Relaxed structures: SrYIr4

One point defect at a time was put into SrYIr4: Ir-on-Y antisite; Y-on-Ir antisite. The perfect cell has 24 atoms. Its lattice was held, and the atoms relaxed.

SrYIr4 (F-43m), relaxed in vdW-DF3-opt1 (Quantum ESPRESSO):
{"group": "F-43m", "cell": {"a": 7.582}, "sites": [["Ir", "16e", 0.1249, 0.1249, 0.6249], ["Sr", "4a", 0, 0, 0], ["Y", "4c", 0.25, 0.25, 0.25]]}

A neutral Ir-on-Y antisite in SrYIr4 (F-43m), 24-atom cell, relaxed in r2SCAN (our DFT code):
{"group": "R3m", "cell": {"a": 10.767, "c": 13.186}, "sites": [["Ir", "3a", 0, 0, 0.3669], ["Ir", "3a", 0, 0, 0.7895], ["Ir", "9b", 0.0163, 0.5082, 0.371], ["Ir", "9b", 0.0805, 0.1609, 0.5415], ["Ir", "9b", 0.168, 0.084, 0.2088], ["Ir", "18c", 0.0932, 0.426, 0.5369], ["Sr", "3a", 0, 0, 0.0076], ["Sr", "9b", 0.1709, 0.3418, 0.3332], ["Y", "9b", 0.1676, 0.3353, 0.0821]]}

A neutral Ir-on-Y antisite in SrYIr4 (F-43m), 24-atom cell, relaxed in PBEsol (our DFT code):
{"group": "R3m", "cell": {"a": 10.695, "c": 13.098}, "sites": [["Ir", "3a", 0, 0, 0.3679], ["Ir", "3a", 0, 0, 0.7852], ["Ir", "9b", 0.016, 0.508, 0.3718], ["Ir", "9b", 0.0807, 0.1614, 0.5422], ["Ir", "9b", 0.1678, 0.0839, 0.2084], ["Ir", "18c", 0.0928, 0.4253, 0.5372], ["Sr", "3a", 0, 0, 0.0062], ["Sr", "9b", 0.1703, 0.3407, 0.3331], ["Y", "9b", 0.1674, 0.3349, 0.082]]}

A neutral Ir-on-Y antisite in SrYIr4 (F-43m), 24-atom cell, relaxed in vdW-DF3-opt1 (Quantum ESPRESSO):
{"group": "R3m", "cell": {"a": 10.723, "c": 13.133}, "sites": [["Ir", "3a", 0, 0, 0.3679], ["Ir", "3a", 0, 0, 0.785], ["Ir", "9b", 0.0157, 0.5079, 0.3719], ["Ir", "9b", 0.0808, 0.1615, 0.5419], ["Ir", "9b", 0.1678, 0.0839, 0.2084], ["Ir", "18c", 0.0925, 0.4251, 0.5374], ["Sr", "3a", 0, 0, 0.006], ["Sr", "9b", 0.1705, 0.3411, 0.3332], ["Y", "9b", 0.1674, 0.3349, 0.082]]}

A neutral Ir-on-Y antisite in SrYIr4 (F-43m), 24-atom cell, relaxed in r2SCAN+D3(BJ)+SOC (our DFT code):
{"group": "R3m", "cell": {"a": 10.724, "c": 13.134}, "sites": [["Ir", "3a", 0, 0, 0.3678], ["Ir", "3a", 0, 0, 0.7881], ["Ir", "9b", 0.0143, 0.5072, 0.3714], ["Ir", "9b", 0.081, 0.162, 0.5406], ["Ir", "9b", 0.1686, 0.0843, 0.2093], ["Ir", "18c", 0.0923, 0.4252, 0.5372], ["Sr", "3a", 0, 0, 0.0076], ["Sr", "9b", 0.1712, 0.3424, 0.333], ["Y", "9b", 0.1673, 0.3347, 0.082]]}

A neutral Y-on-Ir antisite in SrYIr4 (F-43m), 24-atom cell, relaxed in r2SCAN (our DFT code):
{"group": "R3m", "cell": {"a": 10.767, "c": 13.186}, "sites": [["Ir", "9b", 0.0002, 0.5001, 0.3745], ["Ir", "9b", 0.0845, 0.169, 0.5471], ["Ir", "9b", 0.1689, 0.0844, 0.2013], ["Ir", "18c", 0.0003, 0.2472, 0.8751], ["Sr", "3a", 0, 0, 0.9947], ["Sr", "9b", 0.1698, 0.3396, 0.3329], ["Y", "3a", 0, 0, 0.3753], ["Y", "3a", 0, 0, 0.754], ["Y", "9b", 0.0164, 0.5082, 0.7526]]}

A neutral Y-on-Ir antisite in SrYIr4 (F-43m), 24-atom cell, relaxed in PBEsol (our DFT code):
{"group": "R3m", "cell": {"a": 10.695, "c": 13.098}, "sites": [["Ir", "9b", 0.0005, 0.5002, 0.3747], ["Ir", "9b", 0.0843, 0.1686, 0.5473], ["Ir", "9b", 0.1687, 0.0843, 0.2011], ["Ir", "18c", 0.0003, 0.2476, 0.8752], ["Sr", "3a", 0, 0, 0.9948], ["Sr", "9b", 0.1696, 0.3391, 0.3329], ["Y", "3a", 0, 0, 0.3751], ["Y", "3a", 0, 0, 0.754], ["Y", "9b", 0.0155, 0.5078, 0.7523]]}

A neutral Y-on-Ir antisite in SrYIr4 (F-43m), 24-atom cell, relaxed in vdW-DF3-opt1 (Quantum ESPRESSO):
{"group": "R3m", "cell": {"a": 10.723, "c": 13.133}, "sites": [["Ir", "9b", 0.0004, 0.5002, 0.3747], ["Ir", "9b", 0.0844, 0.1688, 0.5468], ["Ir", "9b", 0.1688, 0.0844, 0.2015], ["Ir", "18c", 0.0003, 0.2475, 0.8752], ["Sr", "3a", 0, 0, 0.995], ["Sr", "9b", 0.1697, 0.3394, 0.3329], ["Y", "3a", 0, 0, 0.3752], ["Y", "3a", 0, 0, 0.7538], ["Y", "9b", 0.0155, 0.5077, 0.7523]]}

A neutral Y-on-Ir antisite in SrYIr4 (F-43m), 24-atom cell, relaxed in r2SCAN+D3(BJ)+SOC (our DFT code):
{"group": "R3m", "cell": {"a": 10.724, "c": 13.134}, "sites": [["Ir", "9b", 0.0005, 0.5002, 0.3745], ["Ir", "9b", 0.0844, 0.1688, 0.5469], ["Ir", "9b", 0.1691, 0.0845, 0.2016], ["Ir", "18c", 0.0004, 0.2481, 0.8751], ["Sr", "3a", 0, 0, 0.9949], ["Sr", "9b", 0.1695, 0.339, 0.333], ["Y", "3a", 0, 0, 0.3749], ["Y", "3a", 0, 0, 0.754], ["Y", "9b", 0.0154, 0.5077, 0.7525]]}
